Relaxed structures from a DFT study of interstitial Cl in PbTiO3 (P4mm)

They can include metastable forms and reference structures, such as a clean host or a free molecule. Learned potentials proposed many of the starting structures, and made any amorphous part.

A periodic cell (ClO36Pb12Ti12, charge -1), relaxed in r2SCAN:
61
Lattice="7.6846 -3.8423 4.4826 3.8423 7.6846 -4.4826 -3.8423 7.6846 4.4826" pbc="T T T"
O 3.804 5.659 -2.641
Ti 1.89 5.498 -2.192
Ti 5.736 5.707 -2.196
Ti 1.934 9.517 -2.245
O 1.856 3.753 -1.405
O 1.898 9.527 -0.471
Cl 1.865 1.432 -0.443
O 5.735 5.621 -0.437
O 1.916 5.968 -0.411
Pb 0.21 11.567 -0.131
Pb -0.001 7.633 0.091
Pb 3.753 7.582 0.106
Pb 3.858 11.522 0.11
Pb 11.269 3.602 0.198
Pb -0.04 3.759 0.216
Pb 3.843 3.761 0.2
Pb 7.673 3.762 0.211
Pb 7.703 7.614 0.218
O -0.043 9.705 1.618
O 1.926 11.53 1.646
O -0.008 5.714 1.723
O 3.801 9.61 1.666
O 5.759 -0.059 1.768
O 7.679 1.792 1.753
O 1.9 3.759 1.787
O 9.529 3.781 1.787
O 3.826 5.716 1.765
O 7.658 5.717 1.779
O 5.741 7.638 1.797
O 1.882 7.688 1.777
O -0.006 1.814 1.897
O 3.845 1.843 1.86
O 5.783 3.754 1.852
O 1.954 -0.104 1.982
Ti 5.726 9.602 2.019
Ti 1.895 5.702 2.12
Ti 1.868 9.618 2.097
Ti 5.756 5.713 2.2
Ti 1.923 1.813 2.315
Ti 5.749 1.843 2.267
O 5.666 9.827 3.752
O 5.852 -2.058 3.942
O 1.875 5.731 3.893
O -1.895 5.823 3.901
O 1.872 9.632 3.869
O 5.785 1.798 4.026
O 5.747 5.654 3.963
O 1.921 1.878 4.078
Pb 3.677 7.768 4.378
Pb 3.902 3.852 4.573
Pb 0.082 7.45 4.668
O 5.784 7.813 5.305
O 5.746 3.794 6.077
O 1.983 3.863 6.083
O 3.868 5.84 6.065
O 3.835 1.861 6.189
Ti 5.752 6.186 6.243
O 5.705 -0.079 6.309
O 0.023 5.667 6.285
Ti 5.757 1.989 6.594
Ti 1.96 5.713 6.665

A periodic cell (ClO36Pb12Ti12, charge +1), relaxed in r2SCAN:
61
Lattice="7.6846 -3.8423 4.4826 3.8423 7.6846 -4.4826 -3.8423 7.6846 4.4826" pbc="T T T"
Pb 3.696 7.508 -4.302
O 3.804 5.672 -2.67
Ti 5.743 5.719 -2.186
Ti 1.902 5.761 -2.2
Ti 1.945 9.577 -2.249
O 1.905 3.693 -2.005
Cl 1.908 1.66 -0.468
O 1.938 9.591 -0.485
O 5.741 5.653 -0.423
O 1.921 5.831 -0.427
Pb 0.244 11.593 -0.046
Pb 0.086 7.585 0.061
Pb -0.08 3.809 0.196
Pb 3.906 3.804 0.218
Pb 7.664 3.778 0.185
Pb 3.835 7.628 0.19
Pb 7.671 7.61 0.195
Pb 3.857 11.499 0.156
O -0.017 9.625 1.571
O -0.012 5.745 1.716
O 3.812 9.593 1.737
O 1.908 11.523 1.696
O 5.765 -0.047 1.761
O -0.016 1.849 1.834
O 7.681 1.842 1.778
O 1.893 3.781 1.821
O 5.76 3.777 1.812
O 9.559 3.791 1.833
O 3.844 5.718 1.802
O 7.673 5.71 1.79
O 5.754 7.627 1.813
O 1.903 7.668 1.757
O 1.911 -0.087 1.911
O 3.833 1.862 1.868
Ti 1.866 9.597 2.125
Ti 5.736 9.584 2.135
Ti 1.898 5.698 2.162
Ti 5.767 5.715 2.228
Ti 1.905 1.839 2.294
Ti 5.745 1.852 2.271
O 1.866 5.742 3.932
O -1.926 5.821 3.879
O 1.84 9.61 3.901
O 5.736 9.728 3.873
O 5.852 -2.016 3.965
O 5.774 1.817 4.028
O 5.753 5.641 4.017
O 1.898 1.871 4.061
Pb 3.57 7.745 4.439
Pb 3.742 3.744 4.523
Pb 0.027 7.478 4.69
O 5.745 7.749 5.51
O 5.743 3.821 6.058
Ti 5.742 5.75 6.054
O 3.829 5.769 6.056
O 3.833 1.879 6.185
O 1.943 3.828 6.159
O 5.737 -0.041 6.263
O 0.003 5.689 6.316
Ti 5.751 1.95 6.585
Ti 1.944 5.707 6.687

A periodic cell (ClO36Pb12Ti12, charge +3), relaxed in r2SCAN:
61
Lattice="7.6846 -3.8423 4.4826 3.8423 7.6846 -4.4826 -3.8423 7.6846 4.4826" pbc="T T T"
Pb 3.808 7.663 -4.439
O 3.842 5.738 -2.825
Ti 5.756 5.855 -2.406
O 1.98 5.952 -0.66
O 5.755 5.888 -0.634
O 2.025 9.503 -0.563
O 1.92 1.945 -0.462
Cl 5.52 9.278 -0.443
Pb 3.973 3.975 -0.151
Pb 7.68 3.855 0.074
Pb 3.566 7.492 0.082
Pb -0.045 7.679 0.11
Pb 7.757 7.506 0.174
Pb 0.041 11.513 0.162
Pb 3.783 11.566 0.173
O 1.906 3.942 1.257
O 3.872 1.89 1.423
O 1.95 0.014 1.528
Ti 1.993 2.058 1.55
O 5.723 3.855 1.541
O 0.029 2 1.575
O 9.657 3.865 1.636
O 3.837 5.742 1.603
O 5.78 -0.016 1.728
O 7.651 1.959 1.737
O -0.028 5.738 1.733
O 1.923 7.64 1.71
O -0.033 9.556 1.745
O 1.89 11.502 1.743
O 7.673 5.696 1.792
O 3.858 9.612 1.89
Ti 9.57 1.961 2.044
O 5.809 7.625 1.999
Ti 5.703 1.988 2.061
Ti 1.918 5.717 2.131
Ti -1.909 5.688 2.245
Ti 5.704 5.699 2.181
Ti 9.641 5.728 2.159
Ti 1.963 9.598 2.193
Ti -1.872 9.652 2.229
Ti 5.728 9.511 2.317
O 2.529 2.947 3.436
O 5.49 2.22 3.835
O 5.735 -1.916 3.92
O 5.438 5.357 3.938
O 2.036 5.675 3.885
O 1.945 9.547 3.945
O -1.932 5.63 3.998
O 5.774 9.609 4.08
Pb 7.559 0.09 4.509
Pb 0.105 7.604 4.507
Pb 3.807 7.642 4.595
Pb 3.981 3.82 4.944
O 5.748 -0.014 6.213
O 3.843 1.928 6.187
O 2.011 3.799 6.156
O 0.026 5.72 6.179
O 3.868 5.692 6.185
O 5.742 3.814 6.288
O 5.736 7.656 6.253
Ti 1.9 5.763 6.643

A periodic cell (ClO36Pb12Ti12, atomic moments summing to 0.9 μB), relaxed in r2SCAN:
61
Lattice="7.6846 -3.8423 4.4826 3.8423 7.6846 -4.4826 -3.8423 7.6846 4.4826" pbc="T T T"
O 3.805 5.653 -2.66
Ti 1.941 9.547 -2.252
Ti 1.901 5.633 -2.188
Ti 5.745 5.714 -2.183
O 1.859 3.705 -1.678
Cl 1.902 1.533 -0.472
O 1.933 9.562 -0.486
O 5.73 5.641 -0.424
O 1.932 5.889 -0.419
Pb 0.232 11.592 -0.079
Pb 0.031 7.624 0.08
Pb 3.853 11.506 0.126
Pb 11.337 3.648 0.201
Pb -0.065 3.777 0.208
Pb 3.88 3.779 0.213
Pb 7.68 3.766 0.207
Pb 3.806 7.617 0.161
Pb 7.687 7.614 0.219
O -0.018 9.66 1.58
O -0.006 5.73 1.704
O 3.804 9.595 1.705
O 1.92 11.527 1.678
O 5.765 -0.057 1.777
O -0.01 1.829 1.848
O 7.673 1.822 1.763
O 1.897 3.767 1.793
O 5.756 3.768 1.839
O 9.548 3.771 1.813
O 3.838 5.716 1.793
O 7.665 5.709 1.796
O 5.748 7.631 1.819
O 1.893 7.674 1.765
O 1.919 -0.099 1.938
O 3.837 1.847 1.866
Ti 1.895 5.702 2.14
Ti 1.87 9.609 2.114
Ti 5.729 9.603 2.081
Ti 5.762 5.718 2.229
Ti 1.916 1.828 2.301
Ti 5.745 1.847 2.273
O 5.698 9.8 3.814
O 1.849 5.728 3.909
O -1.895 5.832 3.877
O 1.844 9.629 3.888
O 5.854 -2.046 3.962
O 5.778 1.807 4.031
O 5.747 5.647 4.011
O 1.903 1.869 4.065
Pb 3.62 7.765 4.426
Pb 3.83 3.803 4.558
Pb 0.058 7.463 4.677
O 5.761 7.765 5.337
O 3.833 5.787 6.049
O 1.946 3.844 6.115
O 5.752 3.823 6.052
Ti 5.749 5.975 6.128
O 3.832 1.874 6.188
O 5.725 -0.058 6.272
O 0.011 5.682 6.307
Ti 5.758 1.989 6.577
Ti 1.95 5.704 6.684

A periodic cell (ClO36Pb12Ti12, charge +2, atomic moments summing to 0.9 μB), relaxed in r2SCAN:
61
Lattice="7.6846 -3.8423 4.4826 3.8423 7.6846 -4.4826 -3.8423 7.6846 4.4826" pbc="T T T"
O 3.848 5.754 -2.829
Ti 5.751 5.814 -2.379
O 1.978 5.837 -0.583
O 5.763 5.89 -0.605
O 2.048 9.585 -0.627
O 1.968 1.953 -0.502
Pb 7.866 7.379 0.038
Pb 7.66 3.792 0.126
Pb 3.947 3.958 0.058
Pb 0.054 7.689 0.138
Pb 0.023 11.502 0.131
Pb 3.724 11.573 0.125
Pb 3.738 7.615 0.167
O -0.085 1.93 1.283
O 1.901 -0.003 1.512
Ti 1.862 1.92 1.464
O 3.802 1.932 1.596
O 1.893 3.856 1.552
O 5.741 0.007 1.695
O 7.672 1.913 1.749
O 9.629 3.833 1.667
O 5.752 3.861 1.701
O 7.705 5.737 1.722
O -0.009 5.763 1.668
O 0.028 9.607 1.73
O 3.852 9.586 1.724
O 1.921 11.531 1.741
O 3.848 5.722 1.753
O 1.911 7.667 1.757
O 5.744 7.666 1.857
Ti 5.694 1.936 2.121
Ti 9.61 1.935 2.127
Ti 9.652 5.739 2.087
Ti 1.912 5.709 2.161
Ti 5.789 5.803 2.188
Ti -1.869 9.641 2.187
Ti 1.956 9.608 2.199
Ti 5.748 9.584 2.283
O 1.099 1.881 3.317
O 5.665 -1.919 3.897
O 5.65 1.954 3.896
O -1.893 5.674 3.901
O 1.921 5.651 3.929
O 5.803 5.753 3.974
O 1.97 9.61 3.959
O 5.729 9.573 4.06
Cl 2.411 1.954 4.285
Pb 7.579 11.421 4.446
Pb 7.597 0.158 4.47
Pb 0.11 7.593 4.514
Pb 4.108 4.126 4.585
Pb 3.835 7.729 4.648
O 5.772 0 6.14
O 5.801 3.875 6.225
O -0.014 5.804 6.163
O 3.876 5.78 6.247
O 5.788 7.675 6.228
O 3.825 1.957 6.286
O 1.872 3.842 6.369
Ti 5.729 1.907 6.624
Ti 1.906 5.707 6.61

A periodic cell (ClO36Pb12Ti12, charge +3), relaxed in r2SCAN:
61
Lattice="7.6846 -3.8423 4.4826 3.8423 7.6846 -4.4826 -3.8423 7.6846 4.4826" pbc="T T T"
Pb 3.843 7.697 -4.369
O 3.835 5.767 -2.776
Ti 5.768 5.798 -2.395
Ti 1.945 9.604 -2.18
O 1.892 1.927 -0.569
O 1.83 5.793 -0.642
O 5.844 5.825 -0.633
O 1.968 9.546 -0.403
Pb 3.746 3.959 -0.14
Pb 0.014 3.7 0.008
Pb 7.875 4.004 -0.041
Pb 0.059 7.674 0.111
Pb 3.872 7.657 0.065
Pb 0.061 11.602 0.1
Pb 7.573 7.515 0.229
Ti 5.857 1.919 1.198
O 5.786 3.859 1.328
O 5.78 0.017 1.418
O 3.838 1.991 1.416
O 7.685 1.942 1.541
O 1.906 3.887 1.532
O 3.852 5.732 1.501
O 3.903 9.637 1.634
O 1.938 0.055 1.688
O 9.611 3.877 1.701
O 2.018 7.662 1.702
O 0.022 9.569 1.726
O 1.929 11.531 1.66
O 0 1.973 1.781
O 7.679 5.699 1.816
O 5.748 7.643 1.822
O 0.045 5.841 2.043
Ti 1.967 9.606 1.978
Ti 1.976 1.991 2.071
Ti 9.573 1.955 2.076
Ti 5.715 5.601 2.055
Ti 1.97 5.706 2.115
Ti -1.887 5.711 2.203
Ti 5.767 9.565 2.167
Cl 5.066 2.076 3.438
O 5.702 -1.732 3.841
O 2.154 2.217 3.826
O 5.398 5.325 3.812
O 2.011 9.599 3.816
O 2.307 5.452 3.883
O 5.822 9.633 3.919
O -2.048 5.85 3.993
Pb 4.027 7.525 4.395
Pb -0.17 7.622 4.432
Pb 0.065 3.829 4.524
O 6.226 1.869 4.574
Pb 3.742 3.969 4.927
O 3.832 1.997 6.103
O 0.008 5.793 6.076
O 5.762 7.671 6.134
O 1.939 3.902 6.201
O 5.659 3.879 6.198
O 3.843 5.814 6.164
O 5.691 -0.021 6.44
Ti 5.816 5.789 6.637
Ti 1.867 5.893 6.559

A periodic cell (ClO36Pb12Ti12, charge +3), relaxed in r2SCAN:
61
Lattice="7.6846 -3.8423 4.4826 3.8423 7.6846 -4.4826 -3.8423 7.6846 4.4826" pbc="T T T"
Pb 3.971 7.618 -4.4
O 3.813 5.797 -2.704
Ti 5.714 5.764 -2.244
O 1.018 9.052 -1.03
O 1.583 6.09 -0.629
O 2.009 1.929 -0.491
O 5.661 5.916 -0.496
Cl 2.255 9.923 -0.301
Pb 7.599 3.782 -0.114
Pb 7.549 7.804 0.033
Pb 3.808 3.817 0.142
Pb 0.06 3.946 0.084
Pb 3.923 7.575 0.158
Pb -0.128 11.596 0.19
Pb -0.064 7.578 0.417
O 7.625 5.787 1.311
O 9.599 3.817 1.419
O 7.683 1.923 1.533
O 5.777 3.859 1.55
O -0.025 1.896 1.645
Ti 9.53 5.72 1.581
O 1.883 3.889 1.734
O -0.007 5.752 1.748
O 1.831 7.665 1.718
O 5.803 7.686 1.734
O 0.002 9.528 1.687
O 1.929 0.021 1.76
O 3.859 1.966 1.821
O 3.838 5.78 1.808
O 5.814 0.01 1.852
O 3.83 9.541 2.027
Ti 5.809 2.002 2.09
Ti 9.536 2.019 2.09
Ti 5.819 5.725 2.095
O 1.861 11.522 2.08
Ti 1.847 1.936 2.178
Ti 1.96 5.751 2.239
Ti -1.903 9.63 2.238
Ti 1.935 9.619 2.333
Ti 5.761 9.582 2.256
O 1.8 1.945 3.946
O 6.121 2.293 3.862
O 5.941 5.537 3.858
O -1.907 5.633 4.016
O 1.891 5.722 4.023
O 5.861 9.489 4.007
O 5.831 -1.874 4.076
O 1.81 9.507 4.104
Pb 3.863 7.648 4.643
Pb 3.936 3.839 4.654
Pb 0.301 4.104 4.73
Pb -0.011 7.724 4.714
O 5.742 -0.009 6.145
O 3.864 1.934 6.235
O 5.807 3.812 6.232
O 1.931 3.855 6.34
O 3.873 5.724 6.271
O 0.038 5.764 6.346
O 5.754 7.691 6.295
Ti 5.732 1.82 6.738
Ti 1.981 5.817 6.768

A periodic cell (ClO69Pb23Ti23, charge -1), relaxed in r2SCAN:
116
Lattice="-11.5269 3.8423 0 0 -11.5269 4.4826 -3.8423 7.6846 8.9651" pbc="T T T"
Pb -0.207 -0.194 0.121
O -9.617 0.012 1.632
O -3.851 -1.935 1.7
O -5.75 -0.034 1.723
O -3.841 1.881 1.699
O -1.971 -0.032 1.751
O -11.562 1.901 1.777
O -7.663 1.876 1.768
O -9.591 3.783 1.888
Ti -9.616 -2.106 2.143
Ti -1.962 -1.95 2.223
Ti -5.782 -1.947 2.155
Ti -9.623 1.882 2.201
Ti -5.738 1.872 2.208
Ti -1.914 1.902 2.205
O -9.617 -3.86 2.972
O -5.82 -5.772 3.832
O -1.928 -5.817 3.904
O -5.785 -1.974 3.914
O -9.623 -1.623 3.915
Cl -9.622 -6.195 3.954
O -1.975 -1.928 3.976
O -9.622 1.805 3.968
O -5.737 1.897 3.959
O -1.946 1.895 3.967
O -9.596 5.774 3.971
Pb -7.761 -0.054 4.514
Pb -11.473 -0.047 4.533
Pb -7.699 3.859 4.539
Pb -3.842 3.897 4.525
Pb -7.526 -7.88 4.628
Pb -3.82 -7.722 4.62
Pb -11.529 -3.868 4.6
Pb -7.693 -3.876 4.593
Pb -3.864 -3.872 4.602
Pb -3.858 -0.005 4.604
Pb -11.535 3.843 4.597
O -13.442 7.756 5.993
O -3.859 -5.785 6.137
O -1.955 -3.854 6.148
O -7.693 -1.932 6.141
O -7.696 1.931 6.112
O -3.862 1.958 6.116
O -9.603 3.858 6.128
O -5.793 3.87 6.105
O -11.511 5.795 6.107
O -7.671 5.803 6.087
O -5.719 -7.726 6.232
O -1.973 -7.716 6.238
O -9.613 -3.88 6.168
O -5.735 -3.859 6.228
O -11.536 -1.931 6.168
O -3.856 -1.921 6.172
O -9.607 -0.004 6.195
O -5.751 0.002 6.181
O -11.531 1.932 6.181
O -13.457 3.856 6.207
O -11.551 -5.811 6.279
O -7.674 -5.804 6.258
Ti -5.795 1.956 6.526
Ti -9.578 5.818 6.507
Ti -5.76 5.788 6.539
Ti -13.453 5.863 6.472
Ti -1.931 -5.76 6.586
Ti -9.608 -1.941 6.588
Ti -5.785 -1.922 6.592
Ti -1.923 -1.931 6.58
Ti -9.592 1.914 6.566
Ti -9.615 -5.836 6.692
Ti -5.783 -5.771 6.658
O -13.464 6.097 8.197
O -13.458 -1.893 8.34
O -9.577 -1.939 8.347
O -13.45 1.817 8.348
O -9.552 1.953 8.331
O -5.806 1.988 8.3
O -9.559 5.83 8.279
O -5.808 5.787 8.311
O -13.437 9.646 8.324
O -5.756 -5.774 8.415
O -5.826 -1.894 8.352
Pb -4.038 0.114 8.764
Pb -11.313 3.943 8.762
Pb -11.518 -3.779 9
Pb -7.655 -3.788 9.005
Pb -3.782 -3.8 9.014
Pb -11.579 0.035 9.018
Pb -7.734 0.038 9.025
Pb -7.621 3.855 9.049
Pb -3.77 3.815 9.074
Pb -11.616 7.663 9.076
Pb -7.736 7.661 9.075
O -13.441 4.01 9.679
O -3.819 -1.769 10.48
O -13.446 -0.006 10.484
O -11.553 2.06 10.484
O -3.852 -5.756 10.63
O -9.587 -3.804 10.579
O -5.726 -3.796 10.611
O -11.506 -1.913 10.609
O -7.679 -1.887 10.606
O -9.642 0.034 10.616
O -5.806 0.037 10.589
O -7.696 1.945 10.635
O -3.839 1.886 10.612
Ti -13.446 2.402 10.644
O -9.591 3.867 10.584
O -11.548 5.735 10.631
O -5.775 3.834 10.696
Ti -9.596 -1.903 11.049
Ti -5.743 -1.884 11.027
Ti -13.444 -1.835 11.032
Ti -9.625 1.948 11.042
Ti -5.772 1.909 11.109
O -9.58 -1.924 12.815
O -5.713 -1.922 12.785

A periodic cell (ClO69Pb23Ti23, charge +1), relaxed in r2SCAN:
116
Lattice="-11.5269 3.8423 0 0 -11.5269 4.4826 -3.8423 7.6846 8.9651" pbc="T T T"
Pb -0.143 -0.149 0.131
O -3.851 -1.945 1.708
O -9.616 0.015 1.691
O -5.756 -0.027 1.702
O -1.956 -0.03 1.737
O -7.681 1.879 1.746
O -3.84 1.898 1.681
O -11.545 1.89 1.752
O -9.606 3.808 1.817
Ti -5.775 -1.934 2.158
Ti -1.947 -1.948 2.203
Ti -9.615 -1.845 2.162
Ti -9.617 1.939 2.209
Ti -5.749 1.881 2.177
Ti -1.916 1.899 2.171
O -5.843 -5.766 3.832
Cl -9.619 -6.003 3.921
O -1.921 -5.802 3.91
O -5.78 -1.962 3.919
O -9.616 -1.762 3.929
O -5.742 1.898 3.932
O -1.942 1.906 3.931
O -1.951 -1.939 3.959
O -9.62 1.884 3.968
O -9.603 5.767 3.964
Pb -3.839 3.847 4.536
Pb -7.591 -7.852 4.603
Pb -3.841 -7.716 4.59
Pb -3.848 -3.871 4.583
Pb -11.595 -3.831 4.609
Pb -7.634 -3.84 4.591
Pb -11.522 -0.001 4.588
Pb -7.704 -0.006 4.561
Pb -3.84 -0.006 4.595
Pb -11.539 3.842 4.597
Pb -7.696 3.86 4.551
O -3.861 -5.779 6.138
O -7.688 -1.921 6.137
O -7.684 1.931 6.126
O -3.853 1.94 6.136
O -5.773 3.86 6.12
O -11.521 5.781 6.124
O -7.677 5.777 6.123
O -13.448 7.726 6.074
O -5.741 -7.721 6.193
O -1.941 -7.706 6.168
O -11.543 -5.788 6.244
O -7.687 -5.788 6.225
O -9.611 -3.862 6.186
O -5.764 -3.86 6.166
O -1.946 -3.846 6.162
O -11.54 -1.918 6.175
O -3.842 -1.931 6.183
O -9.605 -0.002 6.176
O -5.754 0.006 6.173
O -11.544 1.915 6.196
O -13.455 3.833 6.214
O -9.616 3.848 6.158
Ti -5.778 1.952 6.547
Ti -13.453 5.813 6.55
Ti -9.592 5.8 6.537
Ti -5.793 -5.795 6.617
Ti -1.94 -5.768 6.592
Ti -9.604 -1.944 6.579
Ti -5.779 -1.926 6.58
Ti -1.927 -1.927 6.617
Ti -9.587 1.916 6.574
Ti -5.766 5.769 6.575
Ti -9.614 -5.791 6.683
O -13.471 -1.93 8.347
O -9.581 -1.923 8.347
O -5.816 -1.91 8.341
O -9.557 1.933 8.34
O -5.779 1.97 8.323
O -9.598 5.814 8.313
O -5.775 5.756 8.342
O -13.447 5.954 8.282
O -13.443 9.647 8.3
O -5.763 -5.774 8.379
O -13.458 1.831 8.41
Pb -4.1 0.087 8.838
Pb -11.261 3.925 8.826
Pb -3.925 -3.922 8.942
Pb -11.443 -0.083 8.935
Pb -11.534 -3.832 9.017
Pb -7.688 -3.819 9.021
Pb -7.723 0.001 9.039
Pb -7.624 3.842 9.058
Pb -3.832 3.837 9.061
Pb -11.554 7.658 9.051
Pb -7.714 7.661 9.077
O -13.444 3.945 9.916
O -11.528 1.965 10.45
O -3.848 -1.865 10.455
O -13.45 0.009 10.452
Ti -13.45 1.935 10.457
O -3.851 -5.745 10.606
O -9.598 -3.82 10.598
O -5.75 -3.831 10.61
O -11.514 -1.904 10.598
O -7.678 -1.908 10.63
O -9.618 0.002 10.609
O -5.773 0.018 10.594
O -7.693 1.929 10.648
O -3.836 1.904 10.633
O -9.615 3.857 10.592
O -11.547 5.754 10.643
O -5.768 3.827 10.671
Ti -13.446 -1.889 11.019
Ti -5.745 -1.92 11.043
Ti -9.628 1.927 11.039
Ti -9.598 -1.923 11.072
Ti -5.771 1.912 11.116
O -13.448 3.748 11.357
O -9.607 -1.943 12.837
O -5.701 -1.929 12.802

A periodic cell (ClO69Pb23Ti23, charge +3), relaxed in r2SCAN:
116
Lattice="-11.5269 3.8423 0 0 -11.5269 4.4826 -3.8423 7.6846 8.9651" pbc="T T T"
Pb -0.036 -0.026 0.054
O -9.572 3.9 1.523
O -9.611 0.057 1.644
O -3.811 -1.885 1.685
O -5.752 0.046 1.673
O -1.881 0.039 1.677
O -11.525 1.968 1.668
O -7.661 1.951 1.669
O -3.828 1.952 1.709
Ti -5.725 -1.864 2.073
Ti -1.912 -1.888 2.1
Ti -9.609 -1.836 2.08
Ti -9.595 2.017 2.087
Ti -5.738 1.959 2.146
Ti -1.881 1.961 2.109
O -5.635 -5.76 3.837
O -5.726 -1.854 3.845
O -9.622 -1.752 3.829
O -9.626 -5.764 3.941
O -1.973 -5.719 3.859
O -1.877 -1.839 3.894
O -5.756 1.93 3.917
O -1.874 1.944 3.874
O -9.605 2.028 3.852
Cl -9.852 5.452 4.065
Pb -7.568 -3.674 4.274
Pb -7.605 -7.755 4.483
Pb -11.656 -3.685 4.451
Pb -7.725 0.045 4.532
Pb -3.854 -7.627 4.609
Pb -3.801 -3.839 4.556
Pb -11.517 0.004 4.596
Pb -3.914 -0.012 4.631
Pb -11.801 3.597 4.621
Pb -7.557 3.705 4.617
Pb -3.804 3.767 4.614
O -9.591 -3.722 5.705
O -7.637 -5.731 5.816
Ti -9.546 -5.604 5.927
O -5.791 -3.812 5.961
O -7.68 -1.902 6
O -11.483 -5.659 6.068
O -7.675 5.815 6.129
O -5.775 -7.634 6.213
O -1.938 -7.629 6.178
O -3.871 -5.691 6.225
O -1.909 -3.824 6.222
O -11.54 -1.911 6.162
O -9.604 0.017 6.15
O -11.544 1.931 6.225
O -7.675 1.907 6.212
O -3.851 1.923 6.177
O -13.468 3.831 6.229
O -5.766 3.837 6.217
O -13.485 7.678 6.171
O -3.874 -1.946 6.292
O -5.763 -0.036 6.265
O -9.555 3.847 6.386
O -11.541 5.821 6.417
Ti -5.828 -5.683 6.525
Ti -9.589 -1.905 6.515
Ti -5.845 -1.988 6.578
Ti -1.941 -5.744 6.666
Ti -1.983 -1.96 6.731
Ti -9.608 1.939 6.685
Ti -5.755 1.87 6.685
Ti -9.655 5.724 6.745
Ti -5.748 5.714 6.677
Ti -13.443 5.761 6.695
O -9.031 -4.802 7.852
O -6.083 -5.429 8.283
O -6.112 -2.3 8.336
O -9.472 -2.016 8.271
O -13.427 -1.939 8.432
O -9.622 1.846 8.444
O -5.736 1.908 8.436
O -5.764 5.743 8.429
O -13.466 9.603 8.364
O -13.447 1.882 8.489
O -13.542 5.74 8.457
O -9.551 5.819 8.502
Pb -7.707 -0.029 9.011
Pb -3.853 -3.861 9.074
Pb -11.616 -3.746 9.067
Pb -11.518 0.027 9.075
Pb -3.816 0.054 9.101
Pb -11.521 3.862 9.098
Pb -7.682 3.865 9.051
Pb -3.829 3.871 9.061
Pb -11.52 7.727 9.069
Pb -7.679 7.755 9.07
Pb -7.552 -3.836 9.334
O -9.519 -3.865 10.556
O -7.665 -1.985 10.599
O -9.568 -0.042 10.627
O -7.673 1.92 10.581
O -3.857 1.913 10.639
O -9.597 3.854 10.648
O -11.524 5.781 10.643
O -3.872 -5.747 10.656
O -5.774 -3.846 10.689
O -11.515 -1.96 10.672
O -3.848 -1.952 10.676
O -13.441 0.001 10.67
O -5.78 -0.019 10.655
O -11.531 1.901 10.685
O -13.457 3.832 10.678
O -5.762 3.871 10.667
Ti -13.469 -1.908 11.098
Ti -9.614 -1.923 11.084
Ti -13.44 1.929 11.091
Ti -9.56 1.93 11.052
Ti -5.785 1.96 11.055
Ti -5.724 -1.866 11.15
O -9.571 -1.934 12.839
O -5.78 -1.866 12.899

A periodic cell (ClO69Pb23Ti23, atomic moments summing to 0.9 μB), relaxed in r2SCAN:
116
Lattice="-11.5269 3.8423 0 0 -11.5269 4.4826 -3.8423 7.6846 8.9651" pbc="T T T"
Pb -0.17 -0.165 0.12
O -9.619 0.004 1.643
O -3.852 -1.937 1.695
O -5.748 -0.025 1.703
O -1.962 -0.029 1.736
O -3.839 1.896 1.679
O -11.557 1.894 1.755
O -7.673 1.883 1.752
O -9.607 3.795 1.831
Ti -9.616 -1.966 2.145
Ti -5.778 -1.936 2.141
Ti -1.958 -1.949 2.205
Ti -9.622 1.909 2.195
Ti -5.743 1.879 2.185
Ti -1.917 1.903 2.173
O -5.835 -5.768 3.828
Cl -9.624 -6.109 3.905
O -1.921 -5.807 3.897
O -5.785 -1.964 3.901
O -9.625 -1.682 3.903
O -5.739 1.897 3.938
O -1.942 1.908 3.935
O -9.602 5.774 3.944
O -1.967 -1.932 3.96
O -9.628 1.847 3.957
Pb -7.726 -0.019 4.53
Pb -7.697 3.866 4.531
Pb -3.848 3.884 4.517
Pb -7.561 -7.868 4.599
Pb -3.833 -7.721 4.59
Pb -11.571 -3.851 4.588
Pb -7.659 -3.856 4.569
Pb -3.856 -3.861 4.588
Pb -11.511 -0.008 4.563
Pb -3.847 0.002 4.594
Pb -11.54 3.85 4.591
O -13.45 7.756 6.012
O -3.862 -5.78 6.125
O -9.613 -3.866 6.149
O -7.694 -1.925 6.117
O -7.692 1.936 6.104
O -3.859 1.955 6.114
O -9.613 3.86 6.129
O -5.785 3.869 6.101
O -11.517 5.798 6.099
O -7.679 5.792 6.09
O -5.733 -7.722 6.2
O -1.951 -7.707 6.179
O -11.549 -5.794 6.234
O -7.688 -5.795 6.216
O -5.761 -3.857 6.169
O -1.951 -3.841 6.155
O -11.539 -1.921 6.157
O -3.85 -1.924 6.176
O -9.607 0.003 6.171
O -5.755 0.006 6.165
O -11.543 1.928 6.186
O -13.46 3.85 6.206
Ti -5.788 1.958 6.525
Ti -9.585 5.813 6.514
Ti -5.769 5.782 6.548
Ti -13.453 5.859 6.492
Ti -5.795 -5.783 6.617
Ti -1.938 -5.758 6.575
Ti -9.607 -1.938 6.572
Ti -5.788 -1.921 6.573
Ti -1.929 -1.915 6.606
Ti -9.592 1.922 6.562
Ti -9.618 -5.808 6.665
O -13.452 6.053 8.219
O -13.468 -1.913 8.329
O -9.577 -1.93 8.332
O -5.832 -1.908 8.331
O -9.545 1.945 8.324
O -5.799 1.994 8.298
O -9.577 5.833 8.286
O -5.795 5.775 8.317
O -13.443 9.661 8.296
O -5.771 -5.769 8.374
O -13.455 1.83 8.39
Pb -4.074 0.113 8.801
Pb -11.288 3.948 8.794
Pb -3.844 -3.856 8.973
Pb -11.531 -3.795 8.993
Pb -7.669 -3.795 8.995
Pb -11.525 -0.016 8.972
Pb -7.735 0.027 9.017
Pb -7.621 3.85 9.043
Pb -11.591 7.67 9.05
Pb -3.797 3.826 9.054
Pb -7.73 7.668 9.063
O -13.444 3.959 9.708
O -3.847 -1.826 10.445
O -13.449 0.021 10.447
O -11.531 2.004 10.448
Ti -13.447 2.185 10.517
O -3.857 -5.743 10.605
O -9.594 -3.812 10.574
O -5.747 -3.812 10.6
O -11.512 -1.902 10.59
O -7.681 -1.891 10.602
O -9.628 0.02 10.6
O -5.791 0.034 10.579
O -7.696 1.941 10.636
O -3.843 1.902 10.601
O -9.606 3.863 10.584
O -11.547 5.751 10.615
O -5.776 3.833 10.674
Ti -9.597 -1.912 11.044
Ti -5.748 -1.899 11.019
Ti -13.45 -1.834 11.01
Ti -9.624 1.936 11.038
Ti -5.773 1.916 11.101
O -13.463 3.781 11.664
O -9.592 -1.93 12.811
O -5.707 -1.915 12.779
